Relaxed structures: Sr2Pd2Ga

Films of Sr2Pd2Ga were cut with (010) or (100) faces. Each has the bulk's composition, and bare surfaces. Indices refer to the conventional cell of the ordered crystal (C2/c). The in-plane lattice was held at the bulk's, and all atoms relaxed.

Sr2Pd2Ga (C2/c), relaxed in PBEsol:
{"group": "C2/c", "cell": {"a": 10.029, "b": 5.938, "c": 7.995, "beta": 102.42}, "sites": [["Ga", "4e", 0, 0.3824, 0.75], ["Pd", "8f", 0.1264, 0.3699, 0.5039], ["Sr", "8f", 0.1498, 0.1318, 0.1483]]}

The (010) surface of Sr2Pd2Ga (C2/c), 11.9 Å film, relaxed in r2SCAN:
40
Lattice="8.0613 -0.0118 0 -2.1896 9.9347 0 0 0 23.4731" pbc="T T F"
Sr 2.073 3.148 6.341
Sr -0.232 6.781 6.341
Ga 2.015 -0.003 6.804
Pd -0.19 1.074 6.767
Pd 2.031 8.854 6.767
Sr 6.13 3.387 7.9
Sr 3.772 6.53 7.9
Ga 6.046 -0.009 8.114
Pd 3.792 1.339 8.134
Pd 6.111 8.578 8.134
Pd 3.176 3.771 9.36
Ga 0.921 4.964 9.412
Pd -1.335 6.158 9.36
Sr 0.865 1.5 9.542
Sr 0.977 8.429 9.542
Ga 4.951 4.959 10.828
Pd 7.202 3.714 10.931
Pd 2.7 6.203 10.931
Sr 4.912 1.491 11.069
Sr 4.99 8.426 11.069
Sr 2.055 3.464 12.404
Sr -0.214 6.465 12.404
Pd -0.235 1.242 12.542
Pd 2.077 8.687 12.542
Ga 2.015 -0.003 12.645
Sr 6.102 3.456 13.931
Sr 3.8 6.461 13.931
Ga 6.046 -0.009 14.061
Pd 3.79 1.185 14.113
Pd 6.112 8.732 14.113
Pd 3.175 3.617 15.339
Pd -1.334 6.312 15.339
Ga 0.921 4.964 15.359
Sr 0.836 1.568 15.573
Sr 1.005 8.361 15.573
Pd 7.156 3.881 16.706
Ga 4.951 4.959 16.669
Pd 2.746 6.036 16.706
Sr 4.893 1.807 17.132
Sr 5.009 8.11 17.132

The (010) surface of Sr2Pd2Ga (C2/c), 11.9 Å film, relaxed in PBEsol:
40
Lattice="7.9954 0.0001 0 -2.1573 9.7936 0 0 0 23.4731" pbc="T T F"
Sr 2.061 3.134 6.418
Sr -0.22 6.66 6.418
Ga 1.999 0 6.844
Pd -0.177 1.104 6.814
Pd 2.017 8.69 6.814
Sr 6.084 3.36 7.949
Sr 3.751 6.434 7.949
Ga 5.997 0 8.115
Pd 3.769 1.327 8.157
Pd 6.067 8.467 8.157
Pd 3.157 3.715 9.385
Ga 0.92 4.897 9.445
Pd -1.316 6.079 9.385
Sr 0.867 1.475 9.562
Sr 0.973 8.319 9.562
Ga 4.918 4.897 10.841
Pd 7.154 3.657 10.952
Pd 2.682 6.137 10.952
Sr 4.873 1.475 11.071
Sr 4.963 8.319 11.071
Sr 2.044 3.422 12.402
Sr -0.204 6.372 12.402
Pd -0.237 1.24 12.521
Pd 2.077 8.553 12.521
Ga 1.999 0 12.632
Sr 6.05 3.422 13.912
Sr 3.786 6.372 13.912
Ga 5.997 0 14.028
Pd 3.76 1.182 14.088
Pd 6.076 8.612 14.088
Pd 3.148 3.57 15.316
Pd -1.308 6.224 15.316
Ga 0.92 4.897 15.358
Sr 0.832 1.537 15.524
Sr 1.008 8.256 15.524
Ga 4.918 4.897 16.63
Pd 7.094 3.793 16.659
Pd 2.742 6.001 16.659
Sr 4.856 1.763 17.055
Sr 4.98 8.03 17.055

The (100) surface of Sr2Pd2Ga (C2/c), 9.8 Å film, relaxed in r2SCAN:
20
Lattice="8.0613 0 0 0 5.9916 0 0 0 20.8312" pbc="T T F"
Sr 1.822 1.959 6.18
Sr 5.853 4.033 6.18
Pd 4.858 0.856 6.87
Pd 0.827 5.135 6.87
Ga 7.13 0.668 7.93
Ga 3.099 5.324 7.93
Pd 1.327 0.796 9.205
Pd 5.358 5.195 9.205
Sr 4.205 2.277 9.359
Sr 0.175 3.714 9.359
Sr 7.119 0.718 11.472
Sr 3.088 5.273 11.472
Pd 1.936 2.199 11.626
Pd 5.966 3.792 11.626
Ga 4.195 2.328 12.902
Ga 0.164 3.663 12.902
Pd 6.466 2.139 13.961
Pd 2.435 3.852 13.961
Sr 1.441 1.037 14.651
Sr 5.471 4.955 14.651

The (100) surface of Sr2Pd2Ga (C2/c), 9.8 Å film, relaxed in PBEsol:
20
Lattice="7.9954 0 0 0 5.9385 0 0 0 20.8312" pbc="T T F"
Sr 1.83 1.967 6.261
Sr 5.828 3.972 6.261
Pd 4.814 0.846 6.906
Pd 0.816 5.093 6.906
Ga 7.071 0.678 7.956
Ga 3.074 5.26 7.956
Pd 1.32 0.8 9.221
Pd 5.318 5.138 9.221
Sr 4.177 2.247 9.383
Sr 0.179 3.692 9.383
Sr 7.055 0.722 11.448
Sr 3.057 5.216 11.448
Pd 1.916 2.169 11.611
Pd 5.914 3.769 11.611
Ga 4.16 2.291 12.875
Ga 0.163 3.647 12.875
Pd 6.418 2.123 13.926
Pd 2.42 3.815 13.926
Sr 1.406 1.002 14.57
Sr 5.403 4.936 14.57
